Relaxed structures: NiMn2Se4

A uniaxial stress strained NiMn2Se4 along [001]. Positive strain is tensile. Indices refer to the conventional cell of the ordered crystal (Fd-3m). The atoms and the rest of the lattice relaxed, so that the only stress is the imposed one.

NiMn2Se4 (Fd-3m), spin-polarized, relaxed in PBE (GPAW) (doubtful):
{"group": "Fd-3m", "origin": 2, "cell": {"a": 10.283}, "sites": [["Mn", "16d", 0, 0, 0.5], ["Ni", "8a", 0.125, 0.125, 0.125], ["Se", "32e", 0.0052, 0.0052, 0.7448]]}

NiMn2Se4 (Fd-3m), -1.5% uniaxial strain along [001], spin-polarized, relaxed in PBE (GPAW) (doubtful):
{"group": "I4_1/amd", "origin": 2, "cell": {"a": 7.302, "c": 10.129}, "sites": [["Mn", "8d", 0, 0, 0.5], ["Ni", "4a", 0, 0.25, 0.875], ["Se", "16h", 0, 0.0124, 0.2532]]}

NiMn2Se4 (Fd-3m), -0.75% uniaxial strain along [001], spin-polarized, relaxed in PBE (GPAW) (doubtful):
{"group": "I4_1/amd", "origin": 2, "cell": {"a": 7.285, "c": 10.206}, "sites": [["Mn", "8d", 0, 0, 0.5], ["Ni", "4a", 0, 0.25, 0.875], ["Se", "16h", 0, 0.0114, 0.2542]]}

NiMn2Se4 (Fd-3m), +0.75% uniaxial strain along [001], spin-polarized, relaxed in PBE (GPAW) (doubtful):
{"group": "I4_1/amd", "origin": 2, "cell": {"a": 7.256, "c": 10.36}, "sites": [["Mn", "8d", 0, 0, 0.5], ["Ni", "4a", 0, 0.25, 0.875], ["Se", "16h", 0, 0.0095, 0.2562]]}

NiMn2Se4 (Fd-3m), +1.5% uniaxial strain along [001], spin-polarized, relaxed in PBE (GPAW) (doubtful):
{"group": "I4_1/amd", "origin": 2, "cell": {"a": 7.241, "c": 10.437}, "sites": [["Mn", "8d", 0, 0, 0.5], ["Ni", "4a", 0, 0.25, 0.875], ["Se", "16h", 0, 0.0086, 0.2571]]}
